Relaxed structures: GaAl4P5

Films of GaAl4P5 with (100) faces were cut to different thicknesses. Each has the bulk's composition, and bare surfaces. Indices refer to the conventional cell of the ordered crystal (Imm2). On the cubic axes of the simpler crystal in which Al and Ga aren't told apart, (100) is of the type {110}. The in-plane lattice was held at the bulk's, and all atoms relaxed.

GaAl4P5 (Imm2), relaxed in PBE:
{"group": "Imm2", "cell": {"a": 3.896, "b": 19.474, "c": 5.506}, "sites": [["Al", "4d", 0, 0.2, 0], ["Al", "4d", 0, 0.4, 0], ["Ga", "2a", 0, 0, 0.9998], ["P", "2b", 0, 0.5, 0.2488], ["P", "4d", 0, 0.1002, 0.2506], ["P", "4d", 0, 0.3, 0.2502]]}

GaAl4P5 (Imm2), relaxed in r2SCAN+rVV10:
{"group": "Imm2", "cell": {"a": 3.864, "b": 19.316, "c": 5.462}, "sites": [["Al", "4d", 0, 0.1998, 0.0001], ["Al", "4d", 0, 0.4002, 0], ["Ga", "2a", 0, 0, 0], ["P", "2b", 0, 0.5, 0.7495], ["P", "4d", 0, 0.0998, 0.7498], ["P", "4d", 0, 0.3, 0.7503]]}

The (100) surface of GaAl4P5 (Imm2), 3.9 Å film, relaxed in r2SCAN:
20
Lattice="5.4725 0 0 0 19.3541 0 0 0 14.948" pbc="T T F"
P 1.585 0 6.331
P 1.59 3.876 6.339
P 1.586 7.749 6.347
P 1.586 11.605 6.347
P 1.59 15.479 6.339
Al 2.516 1.935 7.206
Al 2.512 5.811 7.227
Ga 2.528 9.677 7.219
Al 2.512 13.544 7.227
Al 2.516 17.419 7.206
Ga 5.264 0 7.729
Al 5.248 3.866 7.721
Al 5.252 7.742 7.742
Al 5.252 11.612 7.742
Al 5.248 15.488 7.721
P 4.322 1.928 8.601
P 4.327 5.801 8.609
P 4.322 9.677 8.617
P 4.327 13.553 8.609
P 4.322 17.426 8.601

The (100) surface of GaAl4P5 (Imm2), 3.9 Å film, relaxed in PBE:
20
Lattice="5.506 0 0 0 19.4737 0 0 0 14.948" pbc="T T F"
P 1.604 0 6.315
P 1.6 3.897 6.322
P 1.596 7.789 6.32
P 1.596 11.685 6.32
P 1.6 15.577 6.322
Al 2.531 1.949 7.217
Al 2.523 5.844 7.233
Ga 2.543 9.737 7.218
Al 2.523 13.63 7.233
Al 2.531 17.525 7.217
Ga 5.296 0 7.73
Al 5.276 3.893 7.715
Al 5.284 7.788 7.731
Al 5.284 11.686 7.731
Al 5.276 15.581 7.715
P 4.349 1.948 8.628
P 4.353 5.84 8.626
P 4.357 9.737 8.632
P 4.353 13.634 8.626
P 4.349 17.526 8.628

The (100) surface of GaAl4P5 (Imm2), 5.8 Å film, relaxed in r2SCAN:
30
Lattice="5.4725 0 0 0 19.3541 0 0 0 16.8959" pbc="T T F"
P 1.37 0 6.324
P 1.378 3.872 6.345
P 1.372 7.746 6.339
P 1.372 11.608 6.339
P 1.378 15.482 6.345
Al 2.533 1.931 6.856
Al 2.532 5.81 6.869
Ga 2.531 9.677 6.87
Al 2.532 13.544 6.869
Al 2.533 17.423 6.856
Ga 0.216 0 8.448
P 4.278 1.932 8.448
Al 0.22 3.865 8.448
P 4.287 5.802 8.448
Al 0.214 7.741 8.448
P 4.289 9.677 8.448
Al 0.214 11.613 8.448
P 4.287 13.552 8.448
Al 0.22 15.489 8.448
P 4.278 17.422 8.448
Al 2.533 1.931 10.04
Al 2.532 5.81 10.027
Ga 2.531 9.677 10.026
Al 2.532 13.544 10.027
Al 2.533 17.423 10.04
P 1.37 0 10.572
P 1.378 3.872 10.551
P 1.372 7.746 10.557
P 1.372 11.608 10.557
P 1.378 15.482 10.551

The (100) surface of GaAl4P5 (Imm2), 5.8 Å film, relaxed in PBE:
30
Lattice="5.506 0 0 0 19.4737 0 0 0 16.8959" pbc="T T F"
P 1.378 0 6.295
P 1.378 3.893 6.322
P 1.373 7.786 6.314
P 1.373 11.688 6.314
P 1.378 15.58 6.322
Al 2.542 1.943 6.861
Al 2.539 5.84 6.877
Ga 2.547 9.737 6.861
Al 2.539 13.633 6.877
Al 2.542 17.53 6.861
Ga 0.231 0 8.448
P 4.311 1.95 8.448
Al 0.235 3.89 8.448
P 4.322 5.836 8.448
Al 0.23 7.785 8.448
P 4.332 9.737 8.448
Al 0.23 11.689 8.448
P 4.322 13.637 8.448
Al 0.235 15.583 8.448
P 4.311 17.524 8.448
Al 2.542 1.943 10.035
Al 2.539 5.84 10.019
Ga 2.547 9.737 10.035
Al 2.539 13.633 10.019
Al 2.542 17.53 10.035
P 1.378 0 10.601
P 1.378 3.893 10.574
P 1.373 7.786 10.582
P 1.373 11.688 10.582
P 1.378 15.58 10.574

The (100) surface of GaAl4P5 (Imm2), 7.8 Å film, relaxed in r2SCAN:
40
Lattice="5.4725 0 0 0 19.3541 0 0 0 18.8439" pbc="T T F"
P 1.358 0 6.327
P 1.373 3.874 6.336
P 1.373 7.749 6.337
P 1.373 11.605 6.337
P 1.373 15.48 6.336
Al 2.471 1.932 6.96
Al 2.476 5.809 6.974
Ga 2.485 9.677 6.977
Al 2.476 13.545 6.974
Al 2.471 17.422 6.96
Ga 0.126 0 8.347
Al 0.135 3.868 8.337
Al 0.135 7.743 8.343
Al 0.135 11.612 8.343
Al 0.135 15.486 8.337
P 4.225 1.936 8.493
P 4.232 5.806 8.5
P 4.236 9.677 8.5
P 4.232 13.549 8.5
P 4.225 17.418 8.493
P 1.5 0 10.344
P 1.495 3.871 10.344
P 1.495 15.483 10.344
P 1.489 7.741 10.351
P 1.489 11.613 10.351
Al 2.871 1.935 10.501
Al 2.871 5.809 10.507
Ga 2.862 9.677 10.497
Al 2.871 13.545 10.507
Al 2.871 17.42 10.501
Ga 5.221 0 11.867
Al 5.212 3.868 11.87
Al 5.208 7.745 11.884
Al 5.208 11.609 11.884
Al 5.212 15.487 11.87
P 4.109 1.928 12.507
P 4.11 5.803 12.508
P 4.094 9.677 12.517
P 4.11 13.551 12.508
P 4.109 17.426 12.507

The (100) surface of GaAl4P5 (Imm2), 7.8 Å film, relaxed in PBE:
40
Lattice="5.506 0 0 0 19.4737 0 0 0 18.8439" pbc="T T F"
P 1.37 0 6.297
P 1.374 3.894 6.309
P 1.374 7.787 6.301
P 1.374 11.687 6.301
P 1.374 15.579 6.309
Al 2.48 1.945 6.969
Al 2.48 5.84 6.979
Ga 2.497 9.737 6.959
Al 2.48 13.634 6.979
Al 2.48 17.529 6.969
Ga 0.133 0 8.341
Al 0.142 3.894 8.332
Al 0.143 7.788 8.33
Al 0.143 11.686 8.33
Al 0.142 15.58 8.332
P 4.254 1.954 8.498
P 4.263 5.841 8.498
P 4.274 9.737 8.49
P 4.263 13.633 8.498
P 4.254 17.52 8.498
P 1.51 3.896 10.346
P 1.501 7.783 10.346
P 1.501 11.691 10.346
P 1.51 15.578 10.346
P 1.521 0 10.354
Al 2.896 1.949 10.514
Al 2.895 5.843 10.512
Ga 2.886 9.737 10.503
Al 2.895 13.63 10.512
Al 2.896 17.525 10.514
Ga 5.25 0 11.885
Al 5.233 3.897 11.865
Al 5.233 7.792 11.875
Al 5.233 11.682 11.875
Al 5.233 15.577 11.865
P 4.127 1.95 12.543
P 4.127 5.843 12.535
P 4.123 9.737 12.547
P 4.127 13.631 12.535
P 4.127 17.524 12.543

The (100) surface of GaAl4P5 (Imm2), 7.8 Å film, relaxed in r2SCAN+rVV10:
40
Lattice="5.4617 0 0 0 19.3165 0 0 0 18.8439" pbc="T T F"
P 1.35 0 6.323
P 1.368 3.867 6.332
P 1.368 7.736 6.335
P 1.368 11.581 6.335
P 1.368 15.449 6.332
Al 2.467 1.928 6.959
Al 2.472 5.799 6.974
Ga 2.48 9.658 6.981
Al 2.472 13.518 6.974
Al 2.467 17.389 6.959
Ga 0.128 0 8.347
Al 0.136 3.86 8.336
Al 0.136 7.728 8.344
Al 0.136 11.589 8.344
Al 0.136 15.456 8.336
P 4.217 1.931 8.494
P 4.224 5.794 8.503
P 4.228 9.658 8.504
P 4.224 13.522 8.503
P 4.217 17.385 8.494
P 1.497 0 10.34
P 1.493 3.864 10.34
P 1.486 7.727 10.349
P 1.486 11.589 10.349
P 1.493 15.453 10.34
Al 2.867 1.931 10.5
Al 2.867 5.798 10.508
Ga 2.859 9.658 10.497
Al 2.867 13.519 10.508
Al 2.867 17.386 10.5
Ga 5.211 0 11.863
Al 5.203 3.859 11.869
Al 5.198 7.731 11.885
Al 5.198 11.586 11.885
Al 5.203 15.457 11.869
P 4.099 1.923 12.509
P 4.099 5.791 12.512
P 4.081 9.658 12.52
P 4.099 13.525 12.512
P 4.099 17.394 12.509
